Tetragonal CrNbSe2O10 from first principles

CrNbSe2O10 was built from CrNbS2O10 (P4; itself made from VSO5 by substitution) by replacing S by Se.

How was it computed?
We optimised the atoms and lattice with plane-wave PBEsol in GPAW, keeping the symmetry. For comparison we relaxed it with the machine-learned potential CHGNet 0.3.0.

Computing times, on virtual CPUs of a shared server
Method | k-points | One run
PBEsol (GPAW) | 5×5×9 | 3.9 min on 8 CPUs
CHGNet 0.3.0 | n/a | under 1 s on 1 CPU
One run is the wall time to compute the 14-atom cell from scratch, at fixed geometry with those k-points, plus any analysis of its bands, orbitals and charges, which differs between methods.

PBEsol often misses the gap of magnetic compounds like this one. The spins were started parallel, and another order may lie lower.

Where are the atoms?
The crystal is tetragonal (P4). Its primitive cell in extended XYZ format, in Å:
14
Lattice="6.6073 0 0 0 0 -6.6073 0 3.8922 0" pbc="T T T"
O 1.904 0.984 -6.26
O 6.26 0.984 -4.704
O 0 2.977 0
O 3.304 0.903 -3.304
O 0.347 0.984 -1.904
O 4.704 0.984 -0.347
O 5.274 2.916 -2.982
O 2.982 2.916 -1.333
O 3.625 2.916 -5.274
O 1.333 2.916 -3.625
Se 0 1.881 -3.304
Se 3.304 1.881 0
Cr 0 1.31 0
Nb 3.304 2.694 -3.304

What does the calculation predict?
Property | Method and value
Formation energy (eV/atom) | PBEsol gives −1.252
Spin moment per atom (μB) | PBEsol gives 0.13
Volume per atom (Å³) | PBEsol gives 12.14, CHGNet 0.3.0 gives 13.07
Bulk modulus (GPa) | CHGNet 0.3.0 gives 33

It has no band gap in PBEsol, and the states at the Fermi level are mainly Cr d and O p. PBEsol in the program VASP has no result, as its relaxation didn't settle in 14 steps. Local-orbital AM05 in the program SIESTA has no result, as its relaxation didn't settle in 14 steps.

What is known of its stability?
At 0 K, CHGNet 0.3.0 finds no imaginary vibration in a supercell of 28 atoms.